Crystal record: Eu4Au9Hg13 (P-6m2)

The starting structure is that of Sr4Au9In13 (P-6m2), with Sr replaced by Eu, and In replaced by Hg.

Method
VASP relaxed the atoms and the lattice in PBE+U, with PBE PAW potentials (Eu, Au, Hg), a 520 eV cutoff, Gaussian smearing of 0.1 eV, U = 6 eV on Eu f and 2×2×7 k-points along the computed cell's own vectors. The spins are collinear and spin–orbit coupling is left out, so no moment has an orbital part. An atom's moment is the part within a sphere round it, so the atoms' moments needn't add up to the cell's. In a test, a search of spin orders like the one below ended with antiparallel spins for three in four known antiferromagnets, and with parallel ones for seven in eight ferromagnets.

Computing times, on virtual CPUs of a shared server
Method | k-points | Work | Runs | Total CPU time
PBE+U (VASP) | 2×2×7 | 1 cell of 26 atoms, relaxed | 5 | 28 h
A total includes any relaxation, mostly from another method's geometry, and further runs for band edges, spin states, other properties or references, whose cells and meshes can differ.

The PBE+U formation energy is against the pure elements, each relaxed by the same method, and has no fitted corrections. In a test on known compounds, such values lay typically 0.05 eV per atom from measured enthalpies, and over 0.18 in one case of ten. It doesn't show whether the crystal is stable against other compounds.

Results
Property | Method and value
Net spin moment of the 26-atom cell | PBE+U gives 28.29 μB
Formation energy | PBE+U gives −0.299 eV/atom
Volume | PBE+U gives 25.11 Å³ per atom

In PBE+U the state given has parallel spins, and no gap or one of under 0.1 eV. Its spins started with sizes of 7 μB on Eu. The crystal was first relaxed from a start with parallel spins, and two other patterns of signs were then tried at that geometry. The first state is the one given. The nearest other had antiparallel spins that cancel, and lay within 1 meV per atom of Eu of it, above or below. So small a difference leaves the true order open. The relaxation kept the symmetry of the atoms and their starting spins. Any distortions of under 0.02 Å were then averaged out.

Structure
The crystal is hexagonal (P-6m2). Its 26-atom cell in POSCAR format:
Eu4Au9Hg13
1.0
13.6654 0 0
-6.8327 11.8346 0
0 0 4.0365
Eu Au Hg
4 9 13
Direct
0.8794 0.1206 0.5
0.2411 0.1206 0.5
0.8794 0.7589 0.5
0.3333 0.6667 0
0.116 0.884 0
0.4629 0.2314 0
0.116 0.2321 0
0.7686 0.5371 0
0.7686 0.2314 0
0.4447 0.8893 0.5
0.7679 0.884 0
0.4447 0.5553 0.5
0.1107 0.5553 0.5
0.6273 0.6331 0
0.3669 0.9942 0
0.6273 0.9942 0
0.0058 0.3727 0
0.8267 0.4134 0.5
0.5866 0.1733 0.5
0.3669 0.3727 0
0.2054 0.4108 0.5
0.5866 0.4134 0.5
0.0058 0.6331 0
0.2054 0.7946 0.5
0.5892 0.7946 0.5
0 0 0

Spin moments in μB, in the same order of atoms:
PBE+U: 6.74 6.74 6.74 6.74 −0.01 −0.01 −0.01 −0.01 −0.01 −0.01 −0.01 −0.01 −0.01 0.00 0.00 0.00 0.00 0.00 0.00 0.00 0.00 0.00 0.00 0.00 0.00 0.00